Relaxed structures: PbRu3O8

Biaxial strain was applied to PbRu3O8 in the (001) plane. Positive strain is tensile. Indices refer to the conventional cell of the ordered crystal (Cmmm). The atoms and the rest of the lattice relaxed, so that the only stress is the imposed one.

PbRu3O8 (Cmmm), -0.5% biaxial strain in the (001) plane, relaxed in PBE (GPAW):
{"group": "Cmmm", "cell": {"a": 6.523, "b": 6.635, "c": 6.423}, "sites": [["O", "4i", 0, 0.1706, 0], ["O", "4j", 0, 0.1985, 0.5], ["O", "8o", 0.2046, 0.5, 0.2772], ["Pb", "2b", 0, 0.5, 0], ["Ru", "2c", 0, 0.5, 0.5], ["Ru", "4k", 0, 0, 0.2601]]}

PbRu3O8 (Cmmm), -1% biaxial strain in the (001) plane, relaxed in PBE (GPAW):
{"group": "Cmmm", "cell": {"a": 6.49, "b": 6.601, "c": 6.451}, "sites": [["O", "4i", 0, 0.171, 0], ["O", "4j", 0, 0.1974, 0.5], ["O", "8o", 0.2041, 0.5, 0.277], ["Pb", "2b", 0, 0.5, 0], ["Ru", "2c", 0, 0.5, 0.5], ["Ru", "4k", 0, 0, 0.26]]}

PbRu3O8 (Cmmm), -1.5% biaxial strain in the (001) plane, relaxed in PBE (GPAW):
{"group": "Cmmm", "cell": {"a": 6.457, "b": 6.568, "c": 6.479}, "sites": [["O", "4i", 0, 0.1715, 0], ["O", "4j", 0, 0.1963, 0.5], ["O", "8o", 0.2036, 0.5, 0.2767], ["Pb", "2b", 0, 0.5, 0], ["Ru", "2c", 0, 0.5, 0.5], ["Ru", "4k", 0, 0, 0.26]]}

PbRu3O8 (Cmmm), -1.5% biaxial strain in the (001) plane, other dimensions held, relaxed in PBE (GPAW):
{"group": "Cmmm", "cell": {"a": 6.457, "b": 6.568, "c": 6.395}, "sites": [["O", "4i", 0, 0.1717, 0], ["O", "4j", 0, 0.1982, 0.5], ["O", "8o", 0.2039, 0.5, 0.2759], ["Pb", "2b", 0, 0.5, 0], ["Ru", "2c", 0, 0.5, 0.5], ["Ru", "4k", 0, 0, 0.26]]}
